Relaxed structures: In2AlPAs2

In In2AlPAs2, every P atom was replaced by N or Sb. Each began in the structure of In2AlPAs2, and the atoms and the lattice relaxed within its symmetry.

In2AlPAs2 (Cm), relaxed in TPSS (VASP):
{"group": "Cm", "cell": {"a": 13.865, "b": 4.192, "c": 5.937, "beta": 115.16}, "sites": [["Al", "2a", 0.0045, 0.5, 0.7487], ["As", "2a", 0.0009, 0, 0.9737], ["As", "2a", 0.3409, 0, 0.3557], ["In", "2a", 0.1633, 0, 0.4232], ["In", "2a", 0.3319, 0.5, 0.0773], ["P", "2a", 0.1585, 0.5, 0.6715]]}

In2AlSbAs2 (Cm), relaxed in TPSS (VASP):
{"group": "Cm", "cell": {"a": 14.406, "b": 4.335, "c": 6.149, "beta": 114.88}, "sites": [["Al", "2a", 0.4913, 0, 0.2307], ["As", "2a", 0.3422, 0, 0.3289], ["As", "2a", 0.4977, 0.5, 0.0238], ["In", "2a", 0.1649, 0, 0.9375], ["In", "2a", 0.3444, 0.5, 0.5847], ["Sb", "2a", 0.1595, 0.5, 0.6444]]}
